Relaxed structures: TiSnS2Se2

In TiSnS2Se2, one S atom in 12 (site 3 of 3) was replaced by P or As. All runs used one cell of 36 atoms, in which the atoms and the lattice relaxed.

P substituting for S (site 3 of 3) in TiSnS2Se2 (Cm), 1 in 12, relaxed in r2SCAN:
36
Lattice="-4.4891 0 6.55 -8.6808 0 -6.3383 2.0958 -10.789 6.4441" pbc="T T T"
S -6.33 0 -2.657
Se -6.394 -3.516 -2.417
S -9.999 -1.855 -2.258
Sn -4.158 0 -1.599
P -3.69 0 0.837
Se -5.404 -9.028 0.932
Se -8.838 0 0.879
Se -11.989 -1.761 1.038
Se -5.121 -1.818 1.011
Se -5.361 -5.227 1.117
S -8.918 -3.679 1.134
Se -2.303 -3.483 1.119
Se -8.888 -7.306 1.225
Ti -3.334 -8.952 2.259
Ti -9.919 -1.837 2.365
Sn -6.631 0 2.378
Sn -0.026 -3.664 2.519
Sn -6.611 -7.125 2.625
Ti -3.215 -5.503 2.569
Ti -9.8 -5.286 2.675
Ti -3.335 -2.085 2.984
S -1.165 -8.894 3.644
S -7.75 -1.895 3.75
Se -4.298 -7.273 4.028
S -1.279 -5.452 4.003
Se -4.438 0 4.04
S -7.864 -5.337 4.109
S -4.327 -3.77 4.105
S -7.903 -8.934 4.186
S -10.912 -7.019 4.211
Sn -2.242 -3.759 5.765
Sn -8.827 -7.03 5.871
Se -3.025 -8.971 7.456
S -6.822 -7.11 7.578
Se -3.266 -5.562 7.561
Ti -1.239 -8.704 9.428

P substituting for S (site 3 of 3) in TiSnS2Se2 (Cm), 1 in 12, relaxed in PBEsol:
36
Lattice="-4.485 0 6.4537 -8.6481 0 -6.2282 2.0816 -10.488 6.3409" pbc="T T T"
S -6.246 0 -2.525
Se -6.384 -3.435 -2.334
S -9.955 -1.741 -2.206
Sn -4.023 0 -1.515
Se -8.905 0 0.803
Se -5.387 -8.842 0.939
P -3.584 0 0.944
Se -5.059 -1.83 0.973
Se -5.357 -5.016 1.099
S -8.891 -3.596 1.123
Se -2.319 -3.329 1.067
Se -11.954 -1.646 1.052
Se -8.886 -7.159 1.18
Sn -6.655 0 2.22
Ti -3.308 -8.706 2.272
Ti -9.874 -1.782 2.385
Ti -3.22 -5.326 2.54
Sn -0.038 -3.548 2.459
Sn -6.604 -6.94 2.572
Ti -9.786 -5.162 2.652
Ti -3.33 -1.96 2.955
S -1.155 -8.585 3.537
S -7.722 -1.903 3.65
S -1.293 -5.331 3.944
Se -4.303 -7.053 4.007
S -4.356 -3.65 4.04
Se -4.521 0 4.026
S -7.874 -8.747 4.135
S -7.86 -5.157 4.056
S -10.922 -6.838 4.152
Sn -2.263 -3.636 5.67
Sn -8.829 -6.852 5.783
Se -2.977 -8.658 7.314
Se -3.276 -5.472 7.439
S -6.81 -6.892 7.464
Ti -1.248 -8.528 9.296

As substituting for S (site 3 of 3) in TiSnS2Se2 (Cm), 1 in 12, relaxed in r2SCAN:
36
Lattice="-4.4273 0 6.5333 -8.7128 0 -6.4286 2.1427 -10.8278 6.4809" pbc="T T T"
S -6.357 0 -2.75
Se -6.414 -3.5 -2.476
S -10.033 -1.877 -2.33
Sn -4.181 0 -1.707
Se -8.797 0 0.769
As -3.442 0 0.763
Se -5.392 -9.056 0.9
S -8.901 -3.703 1.043
Se -5.034 -1.855 0.976
Se -11.962 -1.772 0.952
Se -5.342 -5.238 1.12
Se -2.278 -3.506 1.145
Se -8.848 -7.321 1.197
Ti -3.299 -8.99 2.202
Sn -6.561 0 2.246
Ti -9.869 -1.838 2.255
Sn -6.58 -7.153 2.605
Ti -3.194 -5.544 2.571
Ti -9.764 -5.284 2.623
Sn -0.01 -3.675 2.553
Ti -3.345 -2.133 3.015
S -1.143 -8.932 3.565
S -7.713 -1.896 3.617
Se -4.271 -7.327 4.005
S -1.261 -5.484 4.012
Se -4.421 0 4
S -7.831 -5.344 4.064
S -4.315 -3.825 4.132
S -7.891 -8.95 4.151
S -10.885 -7.003 4.184
Sn -8.783 -7.034 5.835
Sn -2.212 -3.793 5.783
Se -2.892 -8.973 7.457
S -6.758 -7.125 7.524
Se -3.199 -5.589 7.601
Ti -1.202 -8.695 9.496

As substituting for S (site 3 of 3) in TiSnS2Se2 (Cm), 1 in 12, relaxed in PBEsol:
36
Lattice="-4.3822 0 6.3834 -8.7228 0 -6.3481 2.1703 -10.4932 6.3658" pbc="T T T"
S -6.328 0 -2.671
Se -6.433 -3.406 -2.42
S -10.015 -1.739 -2.336
Sn -4.131 0 -1.597
Se -8.808 0 0.626
Se -5.357 -8.856 0.87
S -8.877 -3.615 0.941
Se -4.939 -1.848 0.903
Se -11.91 -1.637 0.887
As -3.221 0 0.863
Se -8.815 -7.163 1.08
Se -5.333 -4.993 1.066
Se -2.263 -3.331 1.062
Sn -6.555 0 2.072
Ti -3.241 -8.72 2.173
Ti -9.793 -1.773 2.19
Sn -6.554 -6.955 2.502
Ti -3.19 -5.347 2.505
Ti -9.743 -5.147 2.523
Sn -0.002 -3.538 2.485
Ti -3.322 -1.984 2.953
S -1.139 -8.6 3.459
S -7.692 -1.893 3.476
Se -4.262 -7.087 3.946
S -1.262 -5.349 3.916
S -7.815 -5.145 3.934
S -7.844 -8.754 4.03
S -10.884 -6.806 4.043
S -4.331 -3.688 4.025
Se -4.506 0 3.981
Sn -2.215 -3.658 5.646
Sn -8.768 -6.835 5.663
Se -2.768 -8.645 7.269
S -6.707 -6.878 7.306
Se -3.162 -5.501 7.432
Ti -1.151 -8.51 9.319
